Computed properties of Lu3Se2SF3 (R32)

Lu3Se2SF3 was modelled from YSeF (P-6m2) by replacing 33.3% of the Se by S in an ordered pattern, then replacing Y by Lu.

How was it computed?
The DFT code relaxed the cell in r2SCAN, with the DFT code's soft PAW datasets, plane waves to 500 eV, Gaussian smearing of 0.02 eV. That geometry also served for the hybrid HSE06 and the hybrid DSH+SOC. A copy was also relaxed with PBEsol.

Computing times, on virtual CPUs of a shared Intel Xeon server
Method | k-points | One run
r2SCAN | 5×5×5 | 2.1 min on 2 CPUs
PBEsol | 5×5×5 | 2.2 min on 1 CPU
r2SCAN+SOC | 5×5×5 | 2.8 min on 2 CPUs
HSE06 | 3×3×3 | 2.9 min on 1 CPU
DSH+SOC | 3×3×3 | 16 min on 2 CPUs
One run is the wall time to compute the 9-atom cell from scratch, at fixed geometry with those k-points, plus any analysis of its bands, orbitals and charges, which differs between methods. One run of DSH+SOC leaves out the run for its permittivity.

The formation energy's elemental references include the S8 molecule. DSH is the doubly screened hybrid on PBE, with full exact exchange at short range, a share 1/ε∞ at long range, and a range that follows from the valence electrons' density. By the cell's electronic permittivity in r2SCAN, 1/ε∞ is 17.2%.

What does the calculation predict?
Property | Method and value
Band gap (eV) | r2SCAN gives 2.21, HSE06 gives 2.68, PBEsol gives 1.61, DSH+SOC gives 2.96
Formation energy (eV/atom) | r2SCAN gives −3.084, PBEsol gives −2.792
Volume per atom (Å³) | r2SCAN gives 16.87, PBEsol gives 16.48
Mean static permittivity | r2SCAN gives 19.9, PBEsol gives 19.2
Bulk modulus (GPa) | PBEsol gives 108
Harmonic-mean electron mass (m_e) | r2SCAN gives 0.320, PBEsol gives 0.276
Harmonic-mean hole mass (m_e) | r2SCAN gives 0.53, PBEsol gives 0.44
Long-wavelength refractive index | r2SCAN gives 2.41, PBEsol gives 2.57

In r2SCAN the gap is direct; the valence edge is mainly Se p and S p; the conduction edge is mainly Lu d.

What is known of its stability?
At 0 K, r2SCAN finds no imaginary vibration at the zone centre.

Where are the atoms?
data_Lu3Se2SF3
_symmetry_space_group_name_H-M 'R32'
_symmetry_Int_Tables_number 155
_cell_length_a 6.73
_cell_length_b 6.73
_cell_length_c 11.615
_cell_angle_alpha 90
_cell_angle_beta 90
_cell_angle_gamma 120
loop_
_atom_site_label
_atom_site_fract_x
_atom_site_fract_y
_atom_site_fract_z
F1 0 0.3323 0.5
S1 0 0 0
Se1 0 0 0.3332
Lu1 0 0.6624 0.5